Relaxed structures: NbCo2

In NbCo2, one Nb atom in 8 was replaced by Ti or Zr. All runs used one cell of 24 atoms, in which the atoms and the lattice relaxed.

Ti substituting for Nb in NbCo2 (Fd-3m), 1 in 8, spin-polarized, relaxed in PBE (GPAW):
{"group": "P-43m", "cell": {"a": 6.722}, "sites": [["Co", "4e", 0.375, 0.375, 0.625], ["Co", "12i", 0.1249, 0.1249, 0.6257], ["Nb", "3c", 0, 0.5, 0.5], ["Nb", "4e", 0.2483, 0.2483, 0.2483], ["Ti", "1a", 0, 0, 0]]}

Zr substituting for Nb in NbCo2 (Fd-3m), 1 in 8, spin-polarized, relaxed in PBE (GPAW):
{"group": "P-43m", "cell": {"a": 6.755}, "sites": [["Co", "4e", 0.3746, 0.3746, 0.6254], ["Co", "12i", 0.1265, 0.1265, 0.6217], ["Nb", "3c", 0, 0.5, 0.5], ["Nb", "4e", 0.2548, 0.2548, 0.2548], ["Zr", "1a", 0, 0, 0]]}
